Relaxed structures: MgSiO3

In MgSiO3, one O atom in 24 (4-fold site) was replaced by H or C. All runs used one cell of 40 atoms, in which the atoms and the lattice relaxed.

C substituting for O (4-fold site) in MgSiO3 (C2/c), 1 in 24, spin-polarized, relaxed in HSE06:
40
Lattice="-3.6921 -4.4346 -4.857 -3.6693 4.4415 -4.8802 5.9107 4.4658 -4.918" pbc="T T T"
Mg -1.836 3.575 -13.442
O -1.003 3.669 -11.562
Si 0.578 3.694 -11.189
Mg -2.266 2.061 -10.984
O 1.133 2.407 -10.444
O -3.784 0.515 -10.1
O 0.842 4.965 -10.138
O -1.528 2.087 -9.127
O -1.562 5.272 -9.084
C -6.312 0.872 -9.02
Si 0.021 5.257 -8.722
Si -4.565 0.829 -8.642
Mg 1.725 2.461 -8.545
Mg -2.794 3.609 -8.54
Si -0.959 0.797 -8.392
O 0.61 0.82 -8.005
O 0.644 6.511 -7.972
O -3.958 2.095 -7.911
O 0.307 3.946 -7.708
O -4.383 -0.498 -7.627
O -1.767 0.483 -6.969
O 3.027 4.947 -7.006
O -2.128 -2.082 -6.659
O 2.626 2.387 -6.733
O -2.071 3.68 -6.602
Si -0.489 3.671 -6.251
Mg 1.379 0.875 -6.121
Mg -3.306 2.102 -6.071
Si 3.286 3.634 -5.999
Si -1.489 -0.814 -5.939
O 0.098 -0.828 -5.572
O 4.865 3.6 -5.637
O 0.099 2.38 -5.531
O 2.479 3.938 -4.562
O -2.318 -0.474 -4.537
O -2.682 2.086 -4.204
Mg 0.822 2.393 -3.658
Si -2.054 0.801 -3.506
O -0.469 0.831 -3.147
Mg 0.168 0.897 -1.246

C substituting for O (4-fold site) in MgSiO3 (C2/c), 1 in 24, spin-polarized, relaxed in PBEsol:
40
Lattice="-3.7092 -4.4227 -4.8936 -3.6979 4.4308 -4.9092 5.8464 4.4429 -4.8753" pbc="T T T"
Mg -1.93 3.575 -13.469
O -1.09 3.656 -11.583
Si 0.501 3.669 -11.213
Mg -2.34 2.019 -11.014
O 1.047 2.382 -10.447
O -3.816 0.533 -10.181
O 0.796 4.971 -10.18
C -6.355 0.859 -9.084
O -1.594 2.084 -9.146
O -1.629 5.257 -9.113
Si -4.609 0.831 -8.709
Si -0.04 5.247 -8.748
Mg 1.689 2.475 -8.555
Mg -2.852 3.609 -8.566
Si -1.029 0.798 -8.385
O 0.549 0.813 -8.006
O 0.572 6.501 -7.973
O -4.016 2.097 -7.947
O -4.39 -0.52 -7.707
O 0.263 3.916 -7.747
O -1.843 0.501 -6.944
O 2.927 4.952 -6.944
O -2.166 -2.093 -6.678
O 2.564 2.368 -6.721
O -2.128 3.669 -6.623
Si -0.536 3.653 -6.275
Mg 1.32 0.858 -6.12
Mg -3.361 2.043 -6.095
Si 3.211 3.613 -5.955
Si -1.537 -0.825 -5.933
O 0.058 -0.827 -5.571
O 4.799 3.583 -5.598
O 0.048 2.363 -5.534
O -2.38 -0.505 -4.513
O 2.397 3.896 -4.501
O -2.705 2.087 -4.226
Mg 0.8 2.417 -3.659
Si -2.081 0.804 -3.504
O -0.487 0.821 -3.154
Mg 0.158 0.869 -1.245

C substituting for O (4-fold site) in MgSiO3 (C2/c), 1 in 24, spin-polarized, relaxed in r2SCAN:
40
Lattice="-3.7003 -4.4146 -4.8785 -3.6879 4.4226 -4.895 5.8488 4.4358 -4.8739" pbc="T T T"
Mg -1.91 3.565 -13.439
O -1.067 3.649 -11.558
Si 0.516 3.665 -11.187
Mg -2.324 2.026 -10.988
O 1.063 2.383 -10.428
O 0.801 4.957 -10.153
O -3.809 0.527 -10.149
C -6.333 0.858 -9.059
O -1.58 2.077 -9.124
O -1.609 5.245 -9.09
Si -4.591 0.826 -8.683
Si -0.027 5.234 -8.728
Mg 1.694 2.46 -8.535
Mg -2.839 3.6 -8.546
Si -1.016 0.795 -8.37
O 0.554 0.811 -7.99
O 0.583 6.484 -7.96
O -4.002 2.089 -7.929
O -4.386 -0.513 -7.679
O 0.271 3.913 -7.725
O -1.825 0.497 -6.936
O 2.941 4.937 -6.943
O -2.156 -2.081 -6.663
O 2.572 2.368 -6.705
O -2.109 3.661 -6.61
Si -0.525 3.648 -6.262
Mg 1.328 0.858 -6.108
Mg -3.35 2.055 -6.08
Si -1.529 -0.818 -5.923
Si 3.217 3.61 -5.95
O 0.059 -0.824 -5.561
O 4.797 3.578 -5.593
O 0.056 2.363 -5.525
O -2.364 -0.497 -4.51
O 2.409 3.897 -4.503
O -2.697 2.078 -4.214
Mg 0.804 2.401 -3.653
Si -2.076 0.8 -3.498
O -0.49 0.82 -3.146
Mg 0.162 0.873 -1.245
